Relaxed structures: V2CrMo3Mn6

Hydrostatic pressure was applied to V2CrMo3Mn6. The atoms and the lattice relaxed at each pressure.

V2CrMo3Mn6 (I4mm), at 1.5 GPa, relaxed in r2SCAN (VASP):
{"group": "I4mm", "cell": {"a": 4.054, "c": 17.843}, "sites": [["Cr", "2a", 0, 0, 0.834], ["Mn", "4b", 0, 0.5, 0.0747], ["Mn", "4b", 0, 0.5, 0.2595], ["Mn", "4b", 0, 0.5, 0.4183], ["Mo", "2a", 0, 0, 0.164], ["Mo", "2a", 0, 0, 0.3362], ["Mo", "2a", 0, 0, 0.6653], ["V", "2a", 0, 0, 0.4986], ["V", "2a", 0, 0, 0.997]]}

V2CrMo3Mn6 (I4mm), at 1.5 GPa, relaxed in PBEsol (VASP):
{"group": "I4mm", "cell": {"a": 4.018, "c": 17.836}, "sites": [["Cr", "2a", 0, 0, 0.8347], ["Mn", "4b", 0, 0.5, 0.0734], ["Mn", "4b", 0, 0.5, 0.26], ["Mn", "4b", 0, 0.5, 0.4186], ["Mo", "2a", 0, 0, 0.1641], ["Mo", "2a", 0, 0, 0.3366], ["Mo", "2a", 0, 0, 0.6648], ["V", "2a", 0, 0, 0.4985], ["V", "2a", 0, 0, 0.9972]]}

V2CrMo3Mn6 (I4mm), at 3 GPa, relaxed in r2SCAN (VASP):
{"group": "I4mm", "cell": {"a": 4.046, "c": 17.817}, "sites": [["Cr", "2a", 0, 0, 0.8341], ["Mn", "4b", 0, 0.5, 0.0746], ["Mn", "4b", 0, 0.5, 0.2594], ["Mn", "4b", 0, 0.5, 0.4183], ["Mo", "2a", 0, 0, 0.1641], ["Mo", "2a", 0, 0, 0.3362], ["Mo", "2a", 0, 0, 0.6653], ["V", "2a", 0, 0, 0.4986], ["V", "2a", 0, 0, 0.9971]]}

V2CrMo3Mn6 (I4mm), at 3 GPa, relaxed in PBEsol (VASP):
{"group": "I4mm", "cell": {"a": 4.011, "c": 17.804}, "sites": [["Cr", "2a", 0, 0, 0.8348], ["Mn", "4b", 0, 0.5, 0.0734], ["Mn", "4b", 0, 0.5, 0.26], ["Mn", "4b", 0, 0.5, 0.4186], ["Mo", "2a", 0, 0, 0.1641], ["Mo", "2a", 0, 0, 0.3366], ["Mo", "2a", 0, 0, 0.6649], ["V", "2a", 0, 0, 0.4985], ["V", "2a", 0, 0, 0.9972]]}

V2CrMo3Mn6 (I4mm), at 4.5 GPa, relaxed in r2SCAN (VASP):
{"group": "I4mm", "cell": {"a": 4.039, "c": 17.787}, "sites": [["Cr", "2a", 0, 0, 0.8342], ["Mn", "4b", 0, 0.5, 0.0746], ["Mn", "4b", 0, 0.5, 0.2594], ["Mn", "4b", 0, 0.5, 0.4183], ["Mo", "2a", 0, 0, 0.1641], ["Mo", "2a", 0, 0, 0.3362], ["Mo", "2a", 0, 0, 0.6653], ["V", "2a", 0, 0, 0.4986], ["V", "2a", 0, 0, 0.9971]]}

V2CrMo3Mn6 (I4mm), at 4.5 GPa, relaxed in PBEsol (VASP):
{"group": "I4mm", "cell": {"a": 4.004, "c": 17.774}, "sites": [["Cr", "2a", 0, 0, 0.8348], ["Mn", "4b", 0, 0.5, 0.0734], ["Mn", "4b", 0, 0.5, 0.2599], ["Mn", "4b", 0, 0.5, 0.4186], ["Mo", "2a", 0, 0, 0.1642], ["Mo", "2a", 0, 0, 0.3366], ["Mo", "2a", 0, 0, 0.6649], ["V", "2a", 0, 0, 0.4985], ["V", "2a", 0, 0, 0.9972]]}

V2CrMo3Mn6 (I4mm), at 6 GPa, relaxed in r2SCAN (VASP):
{"group": "I4mm", "cell": {"a": 4.032, "c": 17.758}, "sites": [["Cr", "2a", 0, 0, 0.8342], ["Mn", "4b", 0, 0.5, 0.0745], ["Mn", "4b", 0, 0.5, 0.2594], ["Mn", "4b", 0, 0.5, 0.4183], ["Mo", "2a", 0, 0, 0.1641], ["Mo", "2a", 0, 0, 0.3362], ["Mo", "2a", 0, 0, 0.6653], ["V", "2a", 0, 0, 0.4986], ["V", "2a", 0, 0, 0.9971]]}

V2CrMo3Mn6 (I4mm), at 6 GPa, relaxed in PBEsol (VASP):
{"group": "I4mm", "cell": {"a": 3.998, "c": 17.742}, "sites": [["Cr", "2a", 0, 0, 0.8349], ["Mn", "4b", 0, 0.5, 0.0734], ["Mn", "4b", 0, 0.5, 0.2599], ["Mn", "4b", 0, 0.5, 0.4186], ["Mo", "2a", 0, 0, 0.1642], ["Mo", "2a", 0, 0, 0.3366], ["Mo", "2a", 0, 0, 0.6649], ["V", "2a", 0, 0, 0.4985], ["V", "2a", 0, 0, 0.9972]]}
